Relaxed structures: TaSnS2

One point defect at a time was put into TaSnS2: S vacancy; Ta vacancy; Ta interstitial. The perfect cell has 32 atoms. Its lattice was held, and the atoms relaxed.

A neutral Ta vacancy in TaSnS2 (P63/mmc), 32-atom cell, relaxed in PBEsol (VASP):
{"group": "P-6m2", "cell": {"a": 6.572, "c": 17.427}, "sites": [["S", "2i", "2/3", "1/3", 0.0887], ["S", "2i", "2/3", "1/3", 0.4141], ["S", "6n", 0.165, 0.33, 0.4116], ["S", "6n", 0.167, 0.3339, 0.0899], ["Sn", "2i", "2/3", "1/3", 0.249], ["Sn", "6n", 0.1684, 0.3369, 0.2566], ["Ta", "1c", "1/3", "2/3", 0], ["Ta", "3j", 0.3301, 0.1651, 0], ["Ta", "3k", 0.0164, 0.5082, 0.5]]}

A neutral Ta interstitial in TaSnS2 (P63/mmc), 32-atom cell, relaxed in PBEsol (VASP):
33
Lattice="6.5719 0 0 -3.2859 5.6914 0 0 0 17.4275" pbc="T T T"
Sn -0.068 5.573 0.028
Sn 1.571 2.718 0.058
Sn 4.856 2.724 0.05
Sn 3.222 5.569 0.057
S 1.392 2.673 2.798
S 4.665 2.674 2.777
S -0.257 5.518 2.77
S 3.051 5.519 2.803
Ta -0.279 1.745 4.341
Ta 3.045 1.702 4.337
Ta -1.86 4.552 4.348
Ta 1.368 4.588 4.331
S 3.05 5.514 5.839
S 1.396 2.681 5.858
S 4.653 2.651 5.917
S -0.236 5.516 5.936
Sn 2.976 5.564 8.35
Sn 1.462 3.107 8.371
Sn 4.058 1.529 8.587
Sn -1.124 3.959 9.08
Ta 1.778 0.848 10.011
S -1.439 2.8 11.563
S 1.841 2.784 11.554
S -3.118 5.6 11.575
S 0.201 5.631 11.566
Ta 1.838 0.877 13.127
Ta 5.121 0.906 13.123
Ta 0.189 3.729 13.131
Ta 3.495 3.712 13.133
S -1.44 2.782 14.687
S 1.837 2.777 14.681
S -3.1 5.619 14.679
S 0.198 5.629 14.679
